Computed properties of Ca2Au3 (P-3m1)

Ca2Au3 was modelled from Ca2Cu3 (P-3m1) by replacing Cu by Au.

The geometry is from r2SCAN (our DFT code, 500 eV cutoff) under symmetry constraints. Values from the hybrid HSE06 (our DFT code) follow a separate relaxation.

Computing times, on virtual CPUs of a shared AMD EPYC server
Method | k-points | One run
r2SCAN (our DFT code) | 10×10×4 | 41 s on 1 CPU
r2SCAN (VASP) | 10×10×4 | not given
r2SCAN+SOC (our DFT code) | 10×10×4 | 82 s on 1 CPU
MS1 (VASP) | 10×10×4 | not given
HSE06 (our DFT code) | 8×8×3 | 52 s on 2 CPUs
HISS (our DFT code) | 8×8×3 | 59 s on 2 CPUs
One run is the wall time to compute the 5-atom cell from scratch, at fixed geometry with those k-points, plus any analysis of its bands, orbitals and charges, which differs between methods.

The cell's proportions changed by 53% as it relaxed. A machine-learned potential finds that this structure, once disturbed, distorts and gains at least 15 meV per atom. The plasma energy is the unscreened one, from the bands' slopes on the Fermi surface, which was sampled on a fine grid of its own, and not on the k-mesh. It is not the plasmon's energy, which is shifted by transitions between bands. Among metals that have been measured, Drude fits to optical data mostly come within 10% of such values for simple and noble metals. They are up to about 40% lower for transition metals and their compounds, and lower still for strongly correlated ones. The mean over directions is a root mean square. Spin-orbit coupling can matter with Au: in tests on metals with 5d elements, it lowered the plasma energy by 5% typically and 17% at most. The product ρλ of resistivity and mean free path follows from the Fermi surface alone, which was sampled on a fine grid of its own, and not on the k-mesh. It assumes one mean free path λ for all electrons, and gives neither ρ nor λ by itself. The smaller it is, the less resistivity a thin film's or wire's surfaces add. As a guide to real films it is rough: among metals that have been measured, fits to resistivity against thickness match it for some, and are larger for most, at times tenfold. The mean over directions is a harmonic one. Spin-orbit coupling can matter with Au: in tests on W and Pt, it raised ρλ by 10 to 25%. HSE06 tends to make a metal's bands too wide and its moments too large, so a GGA is often nearer to measurement.

Property | Method and value
Formation energy (eV/atom) | r2SCAN gives −0.663, HSE06 gives −0.555
Volume per atom (Å³) | r2SCAN gives 25.33, HSE06 gives 25.77
Drude plasma energy (mean over directions), in eV | r2SCAN gives 4.18
Resistivity times mean free path, ρλ (mean over directions), in 10⁻¹⁶ Ω m² | r2SCAN gives 21.2

It has no band gap in r2SCAN. It has none in HSE06 or HISS either.

At 0 K, PBEsol in our DFT code finds no imaginary vibration at the zone centre, though HSE06 finds almost no stiffness against one strain.

The crystal is trigonal (P-3m1). Its primitive cell in extended XYZ format, in Å:
5
Lattice="4.9085 0 0 -2.4542 4.2509 0 0 0 6.0702" pbc="T T T"
Ca 0 2.834 1.755
Ca 2.454 1.417 4.315
Au 0 0 0
Au 0 2.834 4.812
Au 2.454 1.417 1.258